InAg3Sb (Pmmn)

This crystal was modelled from InAu3Sn (Pmmn) by replacing Sn by Sb, then replacing Au by Ag.

The geometry is from r2SCAN (VASP, 450 eV cutoff) under symmetry constraints. Values from PBEsol (VASP) and the machine-learned potential PET-OMAD-S follow a separate relaxation.

Computing times, on virtual CPUs of a shared AMD EPYC server
Method | k-points | One run
r2SCAN (VASP) | 9×6×4 | not given
r2SCAN (GPAW) | 9×6×4 | 5.2 min on 8 CPUs
PBEsol (VASP) | 9×6×4 | not given
TM (VASP) | 9×6×4 | not given
PET-OMAD-S | n/a | under 1 s on 1 CPU
One run is the wall time to compute the 10-atom cell from scratch, at fixed geometry with those k-points, plus any analysis of its bands, orbitals and charges, which differs between methods.

The cell's proportions changed by 28% as it relaxed. The density of states is a broadened average over interpolated bands, and can be 20% or more from the value at the Fermi level itself.

Method | Formation energy (eV/atom) | Volume per atom (Å³) | Bulk modulus (GPa) | Density of states within 0.4 eV of E_F (states/eV per atom)
r2SCAN | 0.034 | 20.96 | n/a | 0.30
PBEsol | 0.015 | 20.14 | n/a | 0.31
PET-OMAD-S | 0.016 | 20.13 | 77 | n/a

It has no band gap in r2SCAN.

At 0 K, PET-OMAD-S finds no imaginary vibration in a supercell of 80 atoms. In r2SCAN it is unstable against its elements.

The crystal is orthorhombic (Pmmn). Its primitive cell in POSCAR format:
InAg3Sb
1.0
3.3198 0 0
0 5.8488 0
0 0 10.797
In Sb Ag
2 2 6
Direct
0 0 0.4743
0.5 0.5 0.5257
0 0.5 0.1089
0.5 0 0.8911
0 0 0.1191
0.5 0.5 0.8809
0 0.7501 0.7038
0.5 0.7499 0.2962
0 0.2499 0.7038
0.5 0.2501 0.2962